Relaxed structures: Ba3SrNb2O9

Hydrostatic pressure was applied to Ba3SrNb2O9. The atoms and the lattice relaxed at each pressure.

Ba3SrNb2O9 (P63/mmc), unstable to distortion according to a learned potential, relaxed in PBE (Quantum ESPRESSO):
{"group": "P6_3/mmc", "cell": {"a": 6.068, "c": 16.009}, "sites": [["Ba", "2b", 0, 0, 0.25], ["Ba", "4f", "1/3", "2/3", 0.627], ["Nb", "4f", "1/3", "2/3", 0.1559], ["O", "6h", 0.0333, 0.5167, 0.25], ["O", "12k", 0.1733, 0.3465, 0.1025], ["Sr", "2a", 0, 0, 0]]}

Ba3SrNb2O9 (P63/mmc), at 2 GPa, relaxed in PBE (Quantum ESPRESSO):
{"group": "P6_3/mmc", "cell": {"a": 6.028, "c": 15.846}, "sites": [["Ba", "2b", 0, 0, 0.25], ["Ba", "4f", "1/3", "2/3", 0.6248], ["Nb", "4f", "1/3", "2/3", 0.1557], ["O", "6h", 0.0317, 0.5158, 0.25], ["O", "12k", 0.1727, 0.3455, 0.1017], ["Sr", "2a", 0, 0, 0]]}

Ba3SrNb2O9 (P63/mmc), at 4 GPa, relaxed in PBE (Quantum ESPRESSO):
{"group": "P6_3/mmc", "cell": {"a": 5.992, "c": 15.702}, "sites": [["Ba", "2b", 0, 0, 0.25], ["Ba", "4f", "1/3", "2/3", 0.6227], ["Nb", "4f", "1/3", "2/3", 0.1556], ["O", "6h", 0.0301, 0.515, 0.25], ["O", "12k", 0.1723, 0.3446, 0.1011], ["Sr", "2a", 0, 0, 0]]}

Ba3SrNb2O9 (P63/mmc), at 6 GPa, relaxed in PBE (Quantum ESPRESSO):
{"group": "P6_3/mmc", "cell": {"a": 5.959, "c": 15.579}, "sites": [["Ba", "2b", 0, 0, 0.25], ["Ba", "4f", "1/3", "2/3", 0.6211], ["Nb", "4f", "1/3", "2/3", 0.1555], ["O", "6h", 0.0286, 0.5143, 0.25], ["O", "12k", 0.1719, 0.3437, 0.1006], ["Sr", "2a", 0, 0, 0]]}
